Computed properties of MnBi2SnO6 (Cm)

The starting structure is that of BiFeO3 (R3m), with Fe replaced by equal parts of Mn and Sn in one ordered arrangement.

How was it computed?
PBE: plane-wave DFT, gave the structure
SevenNet-0: machine-learned potential, relaxed for itself

Computing times, on virtual CPUs of a shared Intel Xeon (Granite Rapids) server
Method | k-points | One run
PBE | 7×7×3 | 2.5 min on 2 CPUs
r2SCAN | 7×7×3 | 4.3 min on 1 CPU
HSE06 | 4×4×2 | 5.1 min on 4 CPUs
SevenNet-0 | n/a | under 1 s on 1 CPU
One run is the wall time to compute the 10-atom cell from scratch, at fixed geometry with those k-points, plus any analysis of its bands, orbitals and charges, which differs between methods.

A machine-learned potential finds that this structure, once disturbed, distorts and gains at least 34 meV per atom. The density of states is a broadened average over interpolated bands, and can be 20% or more from the value at the Fermi level itself. The formation energy's elemental references include antiferromagnetic fcc Mn. Bulk MnBi2SnO6 was computed with parallel spins. At its relaxed geometry under PBE, the lower of two antiparallel starts ends within 15 meV per magnetic atom, so the true order is left open.

Where are the atoms?
Monoclinic, Cm (No. 8), with a = 5.976 Å, b = 5.785 Å, c = 8.925 Å, β = 93.8°
O 4b (0.310, 0.235, 0.462), 2a (0.109, 0, 0.202), 4b (0.349, 0.234, 0.930), 2a (0.098, 0, 0.720)
Mn 2a (0.032, 0, 0.491)
Sn 2a (0.075, 0, 0.974)
Bi 2a (0.455, 0, 0.307), 2a (0.459, 0, 0.749)

What does the calculation predict?
Property | PBE | SevenNet-0
Formation energy (eV/atom) | −1.278 | n/a
Spin moment per atom (μB) | 0.46 | n/a
Volume per atom (Å³) | 15.39 | 15.34
Density of states at E_F (states/eV per atom) | 0.10 | n/a

It has no band gap in PBE.

What is known of its stability?
At 0 K, SevenNet-0 finds it unstable, with imaginary vibration at the zone centre (down to 62i cm⁻¹).